Relaxed structures: SnGeSi2O8

In SnGeSi2O8, every Sn atom was replaced by Zr, Hf, W or Pb. Each began in the structure of SnGeSi2O8, and the atoms and the lattice relaxed within its symmetry.

SnGeSi2O8 (P3m1), unstable to distortion according to a learned potential, relaxed in r2SCAN (VASP):
{"group": "P3m1", "cell": {"a": 5.551, "c": 9.183}, "sites": [["Ge", "1b", "1/3", "2/3", 0.4584], ["O", "1b", "1/3", "2/3", 0.2707], ["O", "1c", "2/3", "1/3", 0.7437], ["O", "3d", 0.5062, 0.0125, 0.5136], ["O", "3d", 0.5114, 0.0229, 0.9783], ["Si", "1c", "2/3", "1/3", 0.5695], ["Si", "1c", "2/3", "1/3", 0.9187], ["Sn", "1b", "1/3", "2/3", 0.0635]]}

SnGeSi2O8 (P3m1), unstable to distortion according to a learned potential, relaxed in PBE (VASP):
{"group": "P3m1", "cell": {"a": 5.595, "c": 9.26}, "sites": [["Ge", "1b", "1/3", "2/3", 0.4586], ["O", "1b", "1/3", "2/3", 0.2708], ["O", "1c", "2/3", "1/3", 0.7439], ["O", "3d", 0.5064, 0.0127, 0.5137], ["O", "3d", 0.5112, 0.0223, 0.9778], ["Si", "1c", "2/3", "1/3", 0.5698], ["Si", "1c", "2/3", "1/3", 0.9189], ["Sn", "1b", "1/3", "2/3", 0.0637]]}

ZrGeSi2O8 (P3m1), unstable to distortion according to a learned potential, relaxed in r2SCAN (VASP):
{"group": "P3m1", "cell": {"a": 5.565, "c": 9.351}, "sites": [["Ge", "1b", "1/3", "2/3", 0.4604], ["O", "1b", "1/3", "2/3", 0.2756], ["O", "1c", "2/3", "1/3", 0.7415], ["O", "3d", 0.5062, 0.0124, 0.5161], ["O", "3d", 0.5121, 0.0243, 0.9756], ["Si", "1c", "2/3", "1/3", 0.5697], ["Si", "1c", "2/3", "1/3", 0.9126], ["Zr", "1b", "1/3", "2/3", 0.0648]]}

ZrGeSi2O8 (P3m1), unstable to distortion according to a learned potential, relaxed in PBE (VASP):
{"group": "P3m1", "cell": {"a": 5.609, "c": 9.405}, "sites": [["Ge", "1b", "1/3", "2/3", 0.4597], ["O", "1b", "1/3", "2/3", 0.2744], ["O", "1c", "2/3", "1/3", 0.7418], ["O", "3d", 0.5063, 0.0125, 0.5158], ["O", "3d", 0.512, 0.024, 0.9764], ["Si", "1c", "2/3", "1/3", 0.5696], ["Si", "1c", "2/3", "1/3", 0.9134], ["Zr", "1b", "1/3", "2/3", 0.0643]]}

HfGeSi2O8 (P3m1), unstable to distortion according to a learned potential, relaxed in r2SCAN (VASP):
{"group": "P3m1", "cell": {"a": 5.557, "c": 9.284}, "sites": [["Ge", "1b", "1/3", "2/3", 0.4588], ["Hf", "1b", "1/3", "2/3", 0.0636], ["O", "1b", "1/3", "2/3", 0.2728], ["O", "1c", "2/3", "1/3", 0.7423], ["O", "3d", 0.5061, 0.0123, 0.5151], ["O", "3d", 0.5118, 0.0236, 0.9776], ["Si", "1c", "2/3", "1/3", 0.5693], ["Si", "1c", "2/3", "1/3", 0.9148]]}

HfGeSi2O8 (P3m1), unstable to distortion according to a learned potential, relaxed in PBE (VASP):
{"group": "P3m1", "cell": {"a": 5.602, "c": 9.352}, "sites": [["Ge", "1b", "1/3", "2/3", 0.4585], ["Hf", "1b", "1/3", "2/3", 0.0634], ["O", "1b", "1/3", "2/3", 0.2723], ["O", "1c", "2/3", "1/3", 0.7425], ["O", "3d", 0.5062, 0.0125, 0.515], ["O", "3d", 0.5117, 0.0235, 0.978], ["Si", "1c", "2/3", "1/3", 0.5693], ["Si", "1c", "2/3", "1/3", 0.9151]]}

WGeSi2O8 (P3m1), unstable to distortion according to a learned potential, relaxed in PBE (VASP):
{"group": "P3m1", "cell": {"a": 5.565, "c": 9.343}, "sites": [["Ge", "1b", "1/3", "2/3", 0.4591], ["O", "1b", "1/3", "2/3", 0.2687], ["O", "1c", "2/3", "1/3", 0.7437], ["O", "3d", 0.507, 0.014, 0.5129], ["O", "3d", 0.5097, 0.0193, 0.9784], ["Si", "1c", "2/3", "1/3", 0.5702], ["Si", "1c", "2/3", "1/3", 0.9166], ["W", "1b", "1/3", "2/3", 0.0676]]}

PbGeSi2O8 (P3m1), unstable to distortion according to a learned potential, relaxed in PBE (VASP):
{"group": "P3m1", "cell": {"a": 5.604, "c": 9.544}, "sites": [["Ge", "1b", "1/3", "2/3", 0.4673], ["O", "1b", "1/3", "2/3", 0.2841], ["O", "1c", "2/3", "1/3", 0.7423], ["O", "3d", 0.5066, 0.0132, 0.5187], ["O", "3d", 0.5089, 0.0179, 0.9635], ["Pb", "1b", "1/3", "2/3", 0.0731], ["Si", "1c", "2/3", "1/3", 0.5739], ["Si", "1c", "2/3", "1/3", 0.9129]]}
